Relaxed structures: MgZn8

In MgZn8, every Zn atom was replaced by Li, Cu, Cd or Hg. Each began in the structure of MgZn8, and the atoms and the lattice relaxed within its symmetry.

MgZn8 (I4/mmm), relaxed in PBEsol (VASP):
{"group": "I4/mmm", "cell": {"a": 8.284, "c": 3.882}, "sites": [["Mg", "2a", 0, 0, 0], ["Zn", "8h", 0.1723, 0.1723, 0.5], ["Zn", "8i", 0, 0.3388, 0]]}

MgZn8 (I4/mmm), relaxed in LDA (our DFT code):
{"group": "I4/mmm", "cell": {"a": 8.144, "c": 3.818}, "sites": [["Mg", "2a", 0, 0, 0], ["Zn", "8h", 0.1725, 0.1725, 0.5], ["Zn", "8i", 0, 0.3388, 0]]}

MgZn8 (I4/mmm), relaxed in r2SCAN+D3(BJ) (our DFT code):
{"group": "I4/mmm", "cell": {"a": 8.221, "c": 3.859}, "sites": [["Mg", "2a", 0, 0, 0], ["Zn", "8h", 0.1721, 0.1721, 0.5], ["Zn", "8i", 0, 0.3386, 0]]}

MgZn8 (I4/mmm), relaxed in HSE06 (our DFT code):
{"group": "I4/mmm", "cell": {"a": 8.463, "c": 3.963}, "sites": [["Mg", "2a", 0, 0, 0], ["Zn", "8h", 0.1718, 0.1718, 0.5], ["Zn", "8i", 0, 0.3387, 0]]}

MgLi8 (I4/mmm), relaxed in PBEsol (VASP):
{"group": "I4/mmm", "cell": {"a": 9.443, "c": 4.035}, "sites": [["Li", "8h", 0.1676, 0.1676, 0.5], ["Li", "8i", 0, 0.3322, 0], ["Mg", "2a", 0, 0, 0]]}

MgLi8 (I4/mmm), relaxed in HSE06 (our DFT code):
{"group": "I4/mmm", "cell": {"a": 9.539, "c": 4.065}, "sites": [["Li", "8h", 0.1674, 0.1674, 0.5], ["Li", "8i", 0, 0.3319, 0], ["Mg", "2a", 0, 0, 0]]}

MgCu8 (I4/mmm), relaxed in PBEsol (VASP):
{"group": "I4/mmm", "cell": {"a": 7.7, "c": 3.641}, "sites": [["Cu", "8h", 0.1721, 0.1721, 0.5], ["Cu", "8i", 0, 0.338, 0], ["Mg", "2a", 0, 0, 0]]}

MgCu8 (I4/mmm), relaxed in HSE06 (our DFT code):
{"group": "I4/mmm", "cell": {"a": 7.826, "c": 3.713}, "sites": [["Cu", "8h", 0.1718, 0.1718, 0.5], ["Cu", "8i", 0, 0.3379, 0], ["Mg", "2a", 0, 0, 0]]}

MgCd8 (I4/mmm), relaxed in LDA (our DFT code):
{"group": "I4/mmm", "cell": {"a": 9.123, "c": 4.286}, "sites": [["Cd", "8h", 0.1661, 0.1661, 0.5], ["Cd", "8i", 0, 0.3335, 0], ["Mg", "2a", 0, 0, 0]]}

MgCd8 (I4/mmm), relaxed in r2SCAN+D3(BJ) (our DFT code):
{"group": "I4/mmm", "cell": {"a": 9.286, "c": 4.356}, "sites": [["Cd", "8h", 0.1658, 0.1658, 0.5], ["Cd", "8i", 0, 0.3331, 0], ["Mg", "2a", 0, 0, 0]]}

MgCd8 (I4/mmm), relaxed in HSE06 (our DFT code):
{"group": "I4/mmm", "cell": {"a": 9.461, "c": 4.44}, "sites": [["Cd", "8h", 0.1656, 0.1656, 0.5], ["Cd", "8i", 0, 0.3332, 0], ["Mg", "2a", 0, 0, 0]]}

MgHg8 (I4/mmm), relaxed in r2SCAN (our DFT code):
{"group": "I4/mmm", "cell": {"a": 10.181, "c": 4.236}, "sites": [["Hg", "8h", 0.1613, 0.1613, 0.5], ["Hg", "8i", 0, 0.3327, 0], ["Mg", "2a", 0, 0, 0]]}

MgHg8 (I4/mmm), relaxed in PBEsol (VASP):
{"group": "I4/mmm", "cell": {"a": 9.737, "c": 4.292}, "sites": [["Hg", "8h", 0.163, 0.163, 0.5], ["Hg", "8i", 0, 0.3318, 0], ["Mg", "2a", 0, 0, 0]]}

MgHg8 (I4/mmm), relaxed in HSE06 (our DFT code):
{"group": "I4/mmm", "cell": {"a": 10.017, "c": 4.356}, "sites": [["Hg", "8h", 0.1621, 0.1621, 0.5], ["Hg", "8i", 0, 0.3322, 0], ["Mg", "2a", 0, 0, 0]]}

MgCu8 (I4/mmm), held on the lattice of MgZn8, relaxed in r2SCAN (our DFT code):
{"group": "I4/mmm", "cell": {"a": 8.301, "c": 3.89}, "sites": [["Cu", "8h", 0.1794, 0.1794, 0.5], ["Cu", "8i", 0, 0.3421, 0], ["Mg", "2a", 0, 0, 0]]}

MgCu8 (I4/mmm), held on the lattice of MgZn8, relaxed in PBEsol (VASP):
{"group": "I4/mmm", "cell": {"a": 8.284, "c": 3.882}, "sites": [["Cu", "8h", 0.1794, 0.1794, 0.5], ["Cu", "8i", 0, 0.3421, 0], ["Mg", "2a", 0, 0, 0]]}

MgCu8 (I4/mmm), held on the lattice of MgZn8, relaxed in HSE06 (our DFT code):
{"group": "I4/mmm", "cell": {"a": 8.463, "c": 3.963}, "sites": [["Cu", "8h", 0.1784, 0.1784, 0.5], ["Cu", "8i", 0, 0.3413, 0], ["Mg", "2a", 0, 0, 0]]}
